Relaxed structures: AlH3

Biaxial strain was applied to AlH3 in the (0001) plane. Positive strain is tensile. The atoms and the rest of the lattice relaxed, so that the only stress is the imposed one.

AlH3 (R-3c), -0.75% biaxial strain in the (0001) plane, relaxed in PBEsol (Quantum ESPRESSO):
{"group": "R-3c", "cell": {"a": 4.312, "c": 11.8}, "sites": [["Al", "6b", 0, 0, 0], ["H", "18e", 0, 0.3436, 0.25]]}

AlH3 (R-3c), -0.75% biaxial strain in the (0001) plane, relaxed in PBE (VASP):
{"group": "R-3c", "cell": {"a": 4.442, "c": 11.857}, "sites": [["Al", "6b", 0, 0, 0], ["H", "18e", 0, 0.3679, 0.25]]}

AlH3 (R-3c), +0.75% biaxial strain in the (0001) plane, relaxed in PBEsol (Quantum ESPRESSO):
{"group": "R-3c", "cell": {"a": 4.377, "c": 11.745}, "sites": [["Al", "6b", 0, 0, 0], ["H", "18e", 0, 0.351, 0.75]]}

AlH3 (R-3c), +0.75% biaxial strain in the (0001) plane, relaxed in PBE (VASP):
{"group": "R-3c", "cell": {"a": 4.509, "c": 11.808}, "sites": [["Al", "6b", 0, 0, 0], ["H", "18e", 0, 0.3769, 0.25]]}

AlH3 (R-3c), +1.5% biaxial strain in the (0001) plane, relaxed in PBEsol (Quantum ESPRESSO):
{"group": "R-3c", "cell": {"a": 4.409, "c": 11.718}, "sites": [["Al", "6b", 0, 0, 0], ["H", "18e", 0, 0.3549, 0.75]]}

AlH3 (R-3c), +1.5% biaxial strain in the (0001) plane, relaxed in PBE (VASP):
{"group": "R-3c", "cell": {"a": 4.542, "c": 11.785}, "sites": [["Al", "6b", 0, 0, 0], ["H", "18e", 0, 0.3816, 0.75]]}

AlH3 (R-3c), +1.5% biaxial strain in the (0001) plane, other dimensions held, relaxed in PBEsol (Quantum ESPRESSO):
{"group": "R-3c", "cell": {"a": 4.409, "c": 11.773}, "sites": [["Al", "6b", 0, 0, 0], ["H", "18e", 0, 0.3556, 0.75]]}

AlH3 (R-3c), +1.5% biaxial strain in the (0001) plane, other dimensions held, relaxed in PBE (VASP):
{"group": "R-3c", "cell": {"a": 4.542, "c": 11.833}, "sites": [["Al", "6b", 0, 0, 0], ["H", "18e", 0, 0.3823, 0.75]]}
